Tetragonal K4Sr4AsPBi2 from first principles

K4Sr4AsPBi2 was derived from Cs2Sr2AsBi (P4mm) by replacing 50% of the As by P in an ordered pattern, then replacing Cs by K.

The geometry is from HSE06 (our DFT code, 420 eV cutoff) under symmetry constraints. Single-point runs followed with G0W0@HSE06 (VASP).

Computing times, on virtual CPUs of a shared AMD EPYC server
Method | k-points | One run
HSE06 (our DFT code) | 4×4×4 | 91 s on 6 CPUs
r2SCAN (our DFT code) | 4×4×4 | 1.9 min on 1 CPU
r2SCAN+SOC (our DFT code) | 4×4×4 | 79 s on 4 CPUs
HSEsol (our DFT code) | 2×2×2 | 92 s on 1 CPU
G0W0@HSE06 (VASP) | 1×1×1 | not given
evGW0@r2SCAN (VASP) | 2×2×2 | not given
One run is the wall time to compute the 12-atom cell from scratch, at fixed geometry with those k-points, plus any analysis of its bands, orbitals and charges, which differs between methods. Semilocal runs correct the energies, forces and stresses of HSEsol (our DFT code) for a coarse k-mesh, and a single run's time leaves them out.

A machine-learned potential finds that this structure, once disturbed, distorts and gains at least 14 meV per atom. The G0W0@HSE06 gap is rough, as its basis and k-mesh aren't fully converged. Spin-orbit coupling is left out of the properties listed below, though the crystal holds Bi. The formation energy's elemental references include orthorhombic P.

The crystal is tetragonal (I4mm). Its primitive cell in POSCAR format:
K4Sr4AsPBi2
1.0
-5.5229 5.5229 0
-5.5229 -5.5229 0
5.5229 0 8.1721
P As Sr K Bi
1 1 4 4 2
Direct
0.4083 0.9083 0.8167
0.9159 0.4159 0.8317
0.0767 0.0734 0.6501
0.5734 0.5767 0.6501
0.5734 0.0734 0.6501
0.0767 0.5767 0.6501
0.0031 0.0031 0.0063
0.5031 0.5031 0.0063
0.1236 0.6236 0.2472
0.6172 0.1172 0.2344
0.21 0.21 0.42
0.71 0.71 0.42

At 0 K, HSE06 finds it unstable, with imaginary vibration at the zone centre (down to 28i cm⁻¹).

Property | Method and value
Band gap (eV) | HSE06 gives 1.26, G0W0@HSE06 gives 1.40
Formation energy (eV/atom) | HSE06 gives −0.783
Volume per atom (Å³) | HSE06 gives 41.54

In HSE06 the gap is nearly direct. The self-consistent evGW0@r2SCAN in the program VASP gives a band gap of 1.68 eV. Local-orbital PBEsol in the program CP2K disagrees on the band gap, giving 0.70 eV. OptB88-vdW in the program VASP disagrees on the band gap, giving 0.73 eV.